Relaxed structures: Pt5Pd2Zn

In Pt5Pd2Zn, one Pt atom in 25 (next to 8 Pt and 4 Zn) was replaced by Al, Ir or Au. All runs used one cell of 40 atoms, in which the atoms and the lattice relaxed.

Pt5Pd2Zn (I4/mmm), relaxed in optPBE-vdW (VASP):
{"group": "I4/mmm", "cell": {"a": 3.948, "c": 15.908}, "sites": [["Pd", "4e", 0, 0, 0.247], ["Pt", "2a", 0, 0, 0], ["Pt", "8g", 0, 0.5, 0.1223], ["Zn", "2b", 0, 0, 0.5]]}

Pt5Pd2Zn (I4/mmm), relaxed in HSE06 (our DFT code):
{"group": "I4/mmm", "cell": {"a": 3.886, "c": 15.706}, "sites": [["Pd", "4e", 0, 0, 0.2464], ["Pt", "2a", 0, 0, 0], ["Pt", "8g", 0, 0.5, 0.1216], ["Zn", "2b", 0, 0, 0.5]]}

Al substituting for Pt (next to 8 Pt and 4 Zn) in Pt5Pd2Zn (I4/mmm), 1 in 25, relaxed in r2SCAN (our DFT code):
{"group": "I4/m", "cell": {"a": 8.729, "c": 15.604}, "sites": [["Al", "2a", 0, 0, 0], ["Pd", "4e", 0, 0, 0.2438], ["Pd", "16i", 0.0983, 0.7016, 0.2511], ["Pt", "8g", 0, 0.5, 0.1229], ["Pt", "8h", 0.0981, 0.703, 0.5], ["Pt", "16i", 0.0999, 0.1963, 0.1163], ["Pt", "16i", 0.1007, 0.1995, 0.3762], ["Zn", "2b", 0, 0, 0.5], ["Zn", "8h", 0.1016, 0.6918, 0]]}

Al substituting for Pt (next to 8 Pt and 4 Zn) in Pt5Pd2Zn (I4/mmm), 1 in 25, relaxed in PBEsol (our DFT code):
{"group": "I4/m", "cell": {"a": 8.682, "c": 15.49}, "sites": [["Al", "2a", 0, 0, 0], ["Pd", "4e", 0, 0, 0.2444], ["Pd", "16i", 0.0985, 0.7014, 0.2508], ["Pt", "8g", 0, 0.5, 0.1232], ["Pt", "8h", 0.0986, 0.7029, 0.5], ["Pt", "16i", 0.1, 0.1968, 0.1175], ["Pt", "16i", 0.1004, 0.1995, 0.3759], ["Zn", "2b", 0, 0, 0.5], ["Zn", "8h", 0.1015, 0.6925, 0]]}

Al substituting for Pt (next to 8 Pt and 4 Zn) in Pt5Pd2Zn (I4/mmm), 1 in 25, relaxed in optPBE-vdW (VASP):
{"group": "I4/m", "cell": {"a": 8.85, "c": 15.786}, "sites": [["Al", "2a", 0, 0, 0], ["Pd", "4e", 0, 0, 0.2439], ["Pd", "16i", 0.0984, 0.7016, 0.2508], ["Pt", "8g", 0, 0.5, 0.1233], ["Pt", "8h", 0.0981, 0.7032, 0.5], ["Pt", "16i", 0.0997, 0.1962, 0.1164], ["Pt", "16i", 0.1007, 0.1994, 0.3758], ["Zn", "2b", 0, 0, 0.5], ["Zn", "8h", 0.1018, 0.6913, 0]]}

Al substituting for Pt (next to 8 Pt and 4 Zn) in Pt5Pd2Zn (I4/mmm), 1 in 25, relaxed in HSE06 (our DFT code):
{"group": "I4/m", "cell": {"a": 8.703, "c": 15.618}, "sites": [["Al", "2a", 0, 0, 0], ["Pd", "4e", 0, 0, 0.2441], ["Pd", "16i", 0.0981, 0.702, 0.2515], ["Pt", "8g", 0, 0.5, 0.123], ["Pt", "8h", 0.0986, 0.7028, 0.5], ["Pt", "16i", 0.0998, 0.196, 0.1162], ["Pt", "16i", 0.101, 0.1997, 0.3767], ["Zn", "2b", 0, 0, 0.5], ["Zn", "8h", 0.1014, 0.6911, 0]]}

Ir substituting for Pt (next to 8 Pt and 4 Zn) in Pt5Pd2Zn (I4/mmm), 1 in 25, relaxed in r2SCAN (our DFT code):
{"group": "I4/m", "cell": {"a": 8.698, "c": 15.734}, "sites": [["Ir", "2a", 0, 0, 0], ["Pd", "4e", 0, 0, 0.2469], ["Pd", "16i", 0.0997, 0.7003, 0.253], ["Pt", "8g", 0, 0.5, 0.1221], ["Pt", "8h", 0.0988, 0.7001, 0.5], ["Pt", "16i", 0.0997, 0.1988, 0.1207], ["Pt", "16i", 0.1009, 0.2, 0.3778], ["Zn", "2b", 0, 0, 0.5], ["Zn", "8h", 0.1, 0.7002, 0]]}

Ir substituting for Pt (next to 8 Pt and 4 Zn) in Pt5Pd2Zn (I4/mmm), 1 in 25, relaxed in PBEsol (our DFT code):
{"group": "I4/m", "cell": {"a": 8.653, "c": 15.608}, "sites": [["Ir", "2a", 0, 0, 0], ["Pd", "4e", 0, 0, 0.2474], ["Pd", "16i", 0.0998, 0.7002, 0.2525], ["Pt", "8g", 0, 0.5, 0.1226], ["Pt", "8h", 0.0989, 0.7001, 0.5], ["Pt", "16i", 0.0997, 0.1989, 0.1213], ["Pt", "16i", 0.1008, 0.2, 0.3773], ["Zn", "2b", 0, 0, 0.5], ["Zn", "8h", 0.1, 0.7003, 0]]}

Ir substituting for Pt (next to 8 Pt and 4 Zn) in Pt5Pd2Zn (I4/mmm), 1 in 25, relaxed in optPBE-vdW (VASP):
{"group": "I4/m", "cell": {"a": 8.816, "c": 15.926}, "sites": [["Ir", "2a", 0, 0, 0], ["Pd", "4e", 0, 0, 0.2471], ["Pd", "16i", 0.0998, 0.7002, 0.2528], ["Pt", "8g", 0, 0.5, 0.1225], ["Pt", "8h", 0.0988, 0.7001, 0.5], ["Pt", "16i", 0.0996, 0.1988, 0.1211], ["Pt", "16i", 0.1009, 0.1999, 0.3774], ["Zn", "2b", 0, 0, 0.5], ["Zn", "8h", 0.1001, 0.7001, 0]]}

Ir substituting for Pt (next to 8 Pt and 4 Zn) in Pt5Pd2Zn (I4/mmm), 1 in 25, relaxed in HSE06 (our DFT code):
{"group": "I4/m", "cell": {"a": 8.672, "c": 15.739}, "sites": [["Ir", "2a", 0, 0, 0], ["Pd", "4e", 0, 0, 0.2468], ["Pd", "16i", 0.0995, 0.7006, 0.2533], ["Pt", "8g", 0, 0.5, 0.1218], ["Pt", "8h", 0.0989, 0.7004, 0.5], ["Pt", "16i", 0.0996, 0.1987, 0.1204], ["Pt", "16i", 0.101, 0.2002, 0.3783], ["Zn", "2b", 0, 0, 0.5], ["Zn", "8h", 0.0997, 0.7002, 0]]}

Au substituting for Pt (next to 8 Pt and 4 Zn) in Pt5Pd2Zn (I4/mmm), 1 in 25, relaxed in r2SCAN (our DFT code):
{"group": "I4/m", "cell": {"a": 8.725, "c": 15.725}, "sites": [["Au", "2a", 0, 0, 0], ["Pd", "4e", 0, 0, 0.2467], ["Pd", "16i", 0.0992, 0.7002, 0.2528], ["Pt", "8g", 0, 0.5, 0.1216], ["Pt", "8h", 0.102, 0.7009, 0.5], ["Pt", "16i", 0.0989, 0.2002, 0.378], ["Pt", "16i", 0.1008, 0.2011, 0.1232], ["Zn", "2b", 0, 0, 0.5], ["Zn", "8h", 0.1002, 0.6975, 0]]}

Au substituting for Pt (next to 8 Pt and 4 Zn) in Pt5Pd2Zn (I4/mmm), 1 in 25, relaxed in PBEsol (our DFT code):
{"group": "I4/m", "cell": {"a": 8.679, "c": 15.596}, "sites": [["Au", "2a", 0, 0, 0], ["Pd", "4e", 0, 0, 0.2472], ["Pd", "16i", 0.0994, 0.7001, 0.2523], ["Pt", "8g", 0, 0.5, 0.1222], ["Pt", "8h", 0.1017, 0.7008, 0.5], ["Pt", "16i", 0.099, 0.2001, 0.3774], ["Pt", "16i", 0.1008, 0.2011, 0.1237], ["Zn", "2b", 0, 0, 0.5], ["Zn", "8h", 0.1002, 0.6977, 0]]}

Au substituting for Pt (next to 8 Pt and 4 Zn) in Pt5Pd2Zn (I4/mmm), 1 in 25, relaxed in optPBE-vdW (VASP):
{"group": "I4/m", "cell": {"a": 8.842, "c": 15.925}, "sites": [["Au", "2a", 0, 0, 0], ["Pd", "4e", 0, 0, 0.247], ["Pd", "16i", 0.0992, 0.7002, 0.2525], ["Pt", "8g", 0, 0.5, 0.122], ["Pt", "8h", 0.102, 0.7008, 0.5], ["Pt", "16i", 0.0989, 0.2001, 0.3776], ["Pt", "16i", 0.1009, 0.2011, 0.1237], ["Zn", "2b", 0, 0, 0.5], ["Zn", "8h", 0.1002, 0.6974, 0]]}

Au substituting for Pt (next to 8 Pt and 4 Zn) in Pt5Pd2Zn (I4/mmm), 1 in 25, relaxed in HSE06 (our DFT code):
{"group": "I4/m", "cell": {"a": 8.702, "c": 15.728}, "sites": [["Au", "2a", 0, 0, 0], ["Pd", "4e", 0, 0, 0.2462], ["Pd", "16i", 0.0989, 0.7005, 0.253], ["Pt", "8g", 0, 0.5, 0.1213], ["Pt", "8h", 0.1021, 0.7015, 0.5], ["Pt", "16i", 0.0987, 0.2003, 0.3782], ["Pt", "16i", 0.101, 0.2014, 0.1229], ["Zn", "2b", 0, 0, 0.5], ["Zn", "8h", 0.0998, 0.6978, 0]]}
